Relaxed structures: InAl3AsSb3

The amount of Se in InAl3AsSb3 was varied, by putting it in place of one Sb atom (next to 1 Al and 3 In) in cells of 32 and 16 atoms. In each cell the atoms and the lattice relaxed.

InAl3AsSb3 (R3m), relaxed in LDA (CP2K):
{"group": "R3m", "cell": {"a": 4.297, "c": 42.166}, "sites": [["Al", "3a", 0, 0, 0.247], ["Al", "3a", 0, 0, 0.4965], ["Al", "3a", 0, 0, 0.7556], ["As", "3a", 0, 0, 0.4384], ["In", "3a", 0, 0, 0.0004], ["Sb", "3a", 0, 0, 0.1844], ["Sb", "3a", 0, 0, 0.6933], ["Sb", "3a", 0, 0, 0.9345]]}

Se substituting for Sb (next to 1 Al and 3 In) in InAl3AsSb3 (R3m), 8.33% Se, relaxed in r2SCAN (VASP):
{"group": "R3m", "cell": {"a": 8.676, "c": 42.652}, "sites": [["Al", "3a", 0, 0, 0.2471], ["Al", "3a", 0, 0, 0.4958], ["Al", "3a", 0, 0, 0.7545], ["Al", "9b", 0.0005, 0.5002, 0.7566], ["Al", "9b", 0.0005, 0.5002, 0.2464], ["Al", "9b", 0.0009, 0.5004, 0.4957], ["As", "3a", 0, 0, 0.4381], ["As", "9b", 0.002, 0.501, 0.4377], ["In", "3a", 0, 0, 0.9995], ["In", "9b", 0.1674, 0.3347, 0.3345], ["Sb", "3a", 0, 0, 0.1839], ["Sb", "3a", 0, 0, 0.9338], ["Sb", "9b", 0.0002, 0.5001, 0.184], ["Sb", "9b", 0.0036, 0.5018, 0.6942], ["Sb", "9b", 0.1676, 0.3352, 0.2682], ["Se", "3a", 0, 0, 0.6953]]}

Se substituting for Sb (next to 1 Al and 3 In) in InAl3AsSb3 (R3m), 8.33% Se, relaxed in PBEsol (VASP):
{"group": "R3m", "cell": {"a": 8.657, "c": 42.467}, "sites": [["Al", "3a", 0, 0, 0.2473], ["Al", "3a", 0, 0, 0.4958], ["Al", "3a", 0, 0, 0.7544], ["Al", "9b", 0.0008, 0.5004, 0.7568], ["Al", "9b", 0.001, 0.5005, 0.2466], ["Al", "9b", 0.0012, 0.5006, 0.4957], ["As", "3a", 0, 0, 0.4377], ["As", "9b", 0.0022, 0.5011, 0.4374], ["In", "3a", 0, 0, 0.9992], ["In", "9b", 0.1669, 0.3338, 0.3347], ["Sb", "3a", 0, 0, 0.1839], ["Sb", "3a", 0, 0, 0.9337], ["Sb", "9b", 0.0004, 0.5002, 0.184], ["Sb", "9b", 0.0047, 0.5023, 0.6942], ["Sb", "9b", 0.1676, 0.3352, 0.2684], ["Se", "3a", 0, 0, 0.6946]]}

Se substituting for Sb (next to 1 Al and 3 In) in InAl3AsSb3 (R3m), 8.33% Se, relaxed in LDA (CP2K):
{"group": "R3m", "cell": {"a": 8.574, "c": 42.06}, "sites": [["Al", "3a", 0, 0, 0.2455], ["Al", "3a", 0, 0, 0.504], ["Al", "3a", 0, 0, 0.7527], ["Al", "9b", 0.167, 0.334, 0.5767], ["Al", "9b", 0.1671, 0.3341, 0.0868], ["Al", "9b", 0.1673, 0.3345, 0.8374], ["As", "3a", 0, 0, 0.5621], ["As", "9b", 0.1676, 0.3352, 0.8958], ["In", "3a", 0, 0, 0.0007], ["In", "9b", 0.0007, 0.5003, 0.9988], ["Sb", "3a", 0, 0, 0.0664], ["Sb", "3a", 0, 0, 0.816], ["Sb", "9b", 0.0018, 0.5009, 0.0652], ["Sb", "9b", 0.1668, 0.3337, 0.1493], ["Sb", "9b", 0.1688, 0.3376, 0.6392], ["Se", "3a", 0, 0, 0.3054]]}

Se substituting for Sb (next to 1 Al and 3 In) in InAl3AsSb3 (R3m), 16.7% Se, relaxed in r2SCAN (VASP):
16
Lattice="2.1641 3.7483 0 -4.3282 0 0 -2.1641 -1.2494 28.6161" pbc="T T T"
In -4.328 0 0.014
Sb -4.328 0 2.836
Al -2.164 1.249 3.738
Sb -2.164 1.249 6.418
Al 0 2.499 7.337
As 0 2.499 9.818
Al -4.328 0 10.466
Se -4.328 0 12.915
In -2.164 1.249 14.153
Sb -2.164 1.249 17.131
Al 0 2.499 18.064
Sb 0 2.499 20.744
Al -4.328 0 21.671
As -4.328 0 24.141
Al -2.164 1.249 24.833
Sb -2.164 1.249 27.497

Se substituting for Sb (next to 1 Al and 3 In) in InAl3AsSb3 (R3m), 16.7% Se, relaxed in PBEsol (VASP):
16
Lattice="2.1632 3.7469 0 -4.3265 0 0 -2.1632 -1.249 28.3807" pbc="T T T"
In 0 0 0.004
Sb -4.326 0 2.813
Al -2.163 1.249 3.71
Sb -2.163 1.249 6.386
Al 0 2.498 7.298
As 0 2.498 9.784
Al -4.326 0 10.406
Se -4.327 0 12.873
In -2.163 1.249 14.03
Sb -2.163 1.249 16.943
Al 0 2.498 17.877
Sb 0 2.498 20.545
Al -4.326 0 21.471
As -4.326 0 23.939
Al -2.163 1.249 24.604
Sb -2.163 1.249 27.266

Se substituting for Sb (next to 1 Al and 3 In) in InAl3AsSb3 (R3m), 16.7% Se, relaxed in LDA (CP2K):
16
Lattice="2.1448 3.7149 0 -4.2896 0 0 -2.1448 -1.2383 27.908" pbc="T T T"
In -4.29 0 0.015
Sb -4.29 0 2.798
Al -2.145 1.238 3.676
Sb -2.145 1.238 6.321
Al 0 2.477 7.206
As 0 2.477 9.668
Al -4.29 0 10.239
Se -4.29 0 12.709
In -2.145 1.238 13.774
Sb -2.145 1.238 16.617
Al 0 2.477 17.524
Sb 0 2.477 20.158
Al -4.29 0 21.069
As -4.29 0 23.513
Al -2.145 1.238 24.186
Sb -2.145 1.238 26.813
